Relaxed structures: MgYPdAu

Films of MgYPdAu with (110) faces were cut to different thicknesses. Each has the bulk's composition, and bare surfaces. The in-plane lattice was held at the bulk's, and all atoms relaxed.

MgYPdAu (F-43m), relaxed in PBEsol:
{"group": "F-43m", "cell": {"a": 6.753}, "sites": [["Au", "4d", 0.25, 0.25, 0.75], ["Mg", "4b", 0, 0, 0.5], ["Pd", "4c", 0.25, 0.25, 0.25], ["Y", "4a", 0, 0, 0]]}

The (110) surface of MgYPdAu (F-43m), 4.8 Å film, relaxed in r2SCAN:
8
Lattice="6.8085 0 0 0 4.8143 0 0 0 15.3877" pbc="T T F"
Y 3.398 2.407 6.371
Au 1.533 0 6.608
Mg 6.786 2.407 6.67
Pd 5.304 0 6.768
Pd 1.9 2.407 8.619
Mg 3.382 0 8.718
Au 4.937 2.407 8.78
Y 6.802 0 9.016

The (110) surface of MgYPdAu (F-43m), 4.8 Å film, relaxed in PBEsol:
8
Lattice="6.7529 0 0 0 4.775 0 0 0 15.3877" pbc="T T F"
Y 3.375 2.387 6.373
Au 1.523 0 6.631
Mg 6.731 2.387 6.648
Pd 5.253 0 6.784
Pd 1.877 2.387 8.604
Mg 3.354 0 8.739
Au 4.9 2.387 8.757
Y 6.752 0 9.014

The (110) surface of MgYPdAu (F-43m), 7.2 Å film, relaxed in r2SCAN:
12
Lattice="6.8085 0 0 0 4.8143 0 0 0 17.7753" pbc="T T F"
Y 3.405 2.407 6.431
Au 1.633 0 6.552
Mg 6.797 2.407 6.584
Pd 5.172 0 6.679
Y 0.004 0 8.888
Mg 3.407 0 8.888
Pd 1.866 2.407 8.888
Au 4.965 2.407 8.888
Pd 5.172 0 11.096
Au 1.633 0 11.223
Mg 6.797 2.407 11.191
Y 3.405 2.407 11.345

The (110) surface of MgYPdAu (F-43m), 7.2 Å film, relaxed in PBEsol:
12
Lattice="6.7529 0 0 0 4.775 0 0 0 17.7753" pbc="T T F"
Y 3.381 2.387 6.445
Au 1.633 0 6.581
Mg 6.743 2.387 6.592
Pd 5.118 0 6.698
Y 0.002 0 8.888
Mg 3.373 0 8.888
Pd 1.845 2.387 8.888
Au 4.925 2.387 8.888
Pd 5.118 0 11.077
Au 1.633 0 11.194
Mg 6.743 2.387 11.183
Y 3.381 2.387 11.331

The (110) surface of MgYPdAu (F-43m), 9.6 Å film, relaxed in r2SCAN:
16
Lattice="6.8085 0 0 0 4.8143 0 0 0 20.163" pbc="T T F"
Y 3.41 2.407 6.319
Mg 6.801 2.407 6.519
Au 1.57 0 6.579
Pd 5.241 0 6.69
Pd 1.809 2.407 8.651
Au 5.025 2.407 8.711
Mg 3.387 0 8.755
Y 6.799 0 9.013
Y 3.395 2.407 11.15
Mg 6.791 2.407 11.408
Au 1.621 0 11.452
Pd 5.213 0 11.512
Pd 1.836 2.407 13.473
Mg 3.397 0 13.644
Au 4.974 2.407 13.584
Y 0.006 0 13.844

The (110) surface of MgYPdAu (F-43m), 9.6 Å film, relaxed in PBEsol:
16
Lattice="6.7529 0 0 0 4.775 0 0 0 20.163" pbc="T T F"
Y 3.383 2.387 6.364
Mg 6.746 2.387 6.525
Au 1.577 0 6.626
Pd 5.178 0 6.732
Pd 1.769 2.387 8.681
Au 5.004 2.387 8.727
Mg 3.362 0 8.808
Y 6.747 0 9.021
Y 3.37 2.387 11.142
Au 1.628 0 11.436
Mg 6.738 2.387 11.355
Pd 5.145 0 11.482
Pd 1.801 2.387 13.431
Au 4.953 2.387 13.537
Mg 3.37 0 13.638
Y 0.006 0 13.799

The (110) surface of MgYPdAu (F-43m), 11.9 Å film, relaxed in r2SCAN:
20
Lattice="6.8085 0 0 0 4.8143 0 0 0 22.5507" pbc="T T F"
Y 3.409 2.407 6.377
Au 1.625 0 6.589
Mg 6.803 2.407 6.555
Pd 5.192 0 6.685
Mg 3.398 0 8.808
Pd 1.789 2.407 8.767
Au 5.017 2.407 8.801
Y 6.8 0 8.951
Au 1.765 0 11.275
Pd 5.067 0 11.275
Y 3.409 2.407 11.275
Mg 6.799 2.407 11.275
Y 6.8 0 13.6
Mg 3.398 0 13.742
Au 5.017 2.407 13.749
Pd 1.789 2.407 13.784
Pd 5.192 0 15.865
Au 1.625 0 15.961
Mg 6.803 2.407 15.995
Y 3.409 2.407 16.174

The (110) surface of MgYPdAu (F-43m), 11.9 Å film, relaxed in PBEsol:
20
Lattice="6.7529 0 0 0 4.775 0 0 0 22.5507" pbc="T T F"
Y 3.382 2.387 6.409
Au 1.622 0 6.629
Mg 6.747 2.387 6.574
Pd 5.135 0 6.723
Mg 3.37 0 8.844
Pd 1.776 2.387 8.786
Au 4.976 2.387 8.816
Y 6.745 0 8.964
Au 1.745 0 11.275
Pd 5.031 0 11.275
Y 3.383 2.387 11.275
Mg 6.747 2.387 11.275
Y 6.745 0 13.587
Mg 3.37 0 13.707
Au 4.976 2.387 13.735
Pd 1.776 2.387 13.765
Pd 5.135 0 15.827
Au 1.622 0 15.922
Mg 6.747 2.387 15.976
Y 3.382 2.387 16.142
